Crystal record: Ta3V3Si2Ge (P-6)

This crystal was modelled from TaCrGe (P-62m) by replacing Cr by V, then replacing 66.7% of the Ge by Si in an ordered pattern.

Our DFT code relaxed the cell in r2SCAN, with our DFT code's soft PAW datasets, plane waves to 500 eV, Gaussian smearing of 0.1 eV. That geometry also served for PBEsol+SOC (VASP). A copy was also relaxed with PBEsol (our DFT code).

Computing times, on virtual CPUs of a shared AMD EPYC server
Method | k-points | One run
r2SCAN (our DFT code) | 6×6×9 | 1.8 min on 1 CPU
PBEsol (our DFT code) | 6×6×9 | 70 s on 1 CPU
PBEsol+SOC (VASP) | 6×6×9 | not given
MS2 (VASP) | 6×6×9 | not given
PBEsol+DMFT (w2dynamics) | 10×6×6 | not given
One run is the wall time to compute the 9-atom cell from scratch, at fixed geometry with those k-points, plus any analysis of its bands, orbitals and charges, which differs between methods. DMFT's k-points and times are for primitive cells, which can have fewer atoms, and one run covers its bands and all the iterations of its loop.

r2SCAN tends to overstate a metal's moments. The density of states is a broadened average over interpolated bands, and can be 20% or more from the value at the Fermi level itself. The spins were started parallel, and another order may lie lower.

data_Ta3V3Si2Ge
_symmetry_space_group_name_H-M 'P-6'
_symmetry_Int_Tables_number 174
_cell_length_a 6.726
_cell_length_b 6.726
_cell_length_c 3.419
_cell_angle_alpha 90
_cell_angle_beta 90
_cell_angle_gamma 120
loop_
_atom_site_label
_atom_site_fract_x
_atom_site_fract_y
_atom_site_fract_z
V1 0.2514 0.2552 0.5
Si1 0 0 0
Si2 0.3333 0.6667 0.5
Ge1 0.6667 0.3333 0.5
Ta1 0.0088 0.4095 0

Property | r2SCAN | PBEsol | PBEsol+SOC
Formation energy (eV/atom) | −0.569 | −0.535 | n/a
Spin moment per atom (μB) | 0.41 | 0.17 | 0.26
Volume per atom (Å³) | 14.88 | 14.54 | n/a
Bulk modulus (GPa) | 202 | 207 | n/a
Density of states within 0.4 eV of E_F (states/eV per atom) | 0.41 | 0.87 | 0.83
Shear modulus (GPa) | 120 | 96 | n/a

It has no band gap in r2SCAN. Dynamical mean-field theory (PBEsol+DMFT in w2dynamics; U = 4.9 eV and J = 0.64 eV on V d) describes the paramagnet at 600 K. Such results depend on U and J. The paramagnet is a Fermi liquid. It has a mass enhancement of 1.4 and no large unscreened d moment.

At 0 K, PBEsol finds no imaginary vibration at the zone centre. Its r2SCAN energy of mixing from TaVGe and TaVSi in the P-62m structure is −10 meV/atom.